V6CrGe (P3)

V6CrGe was built from V6CrGe (Pm-3) by rearranging the Cr and Ge atoms into a pattern of space group P3.

How was it computed?
We optimised the atoms and lattice with plane-wave r2SCAN in VASP, keeping the symmetry. For comparison we relaxed it with the machine-learned potential PET-OMat-S.

Computing times, on virtual CPUs of a shared AMD EPYC server
Method | k-points | One run
r2SCAN (VASP) | 5×5×4 | not given
r2SCAN (GPAW) | 5×5×4 | 85 min on 8 CPUs
PET-OMat-S | n/a | under 1 s on 1 CPU
One run is the wall time to compute the 24-atom cell from scratch, at fixed geometry with those k-points, plus any analysis of its bands, orbitals and charges, which differs between methods.

The properties listed below are for a state with no moment on Cr. The density of states is a broadened average over interpolated bands, and can be 20% or more from the value at the Fermi level itself.

What does the calculation predict?
Property | Method and value
Formation energy (eV/atom) | r2SCAN gives −0.181, PET-OMat-S gives −0.198
Volume per atom (Å³) | r2SCAN gives 13.07, PET-OMat-S gives 13.26
Bulk modulus (GPa) | PET-OMat-S gives 185
Density of states within 0.4 eV of E_F (states/eV per atom) | r2SCAN gives 0.97

It has no band gap in r2SCAN, and the states at the Fermi level are mainly V d.

What is known of its stability?
At 0 K, PET-OMat-S finds no imaginary vibration at the zone centre.

Where are the atoms?
Trigonal, P3 (No. 143), with a = 6.669 Å, c = 8.141 Å
V 3d (0.4082, 0.0817, 0.085), 3d (0.0022, 0.2470, 0.752), 3d (0.0848, 0.4146, 0.422), 3d (0.3298, 0.4147, 0.915), 3d (0.4106, 0.3332, 0.586), 3d (0.2457, 0.2443, 0.255)
Cr 1a (0, 0, 0.005), 1b (1/3, 2/3, 0.671), 1a (0, 0, 0.502)
Ge 1c (2/3, 1/3, 0.336), 1c (2/3, 1/3, 0.837), 1b (1/3, 2/3, 0.169)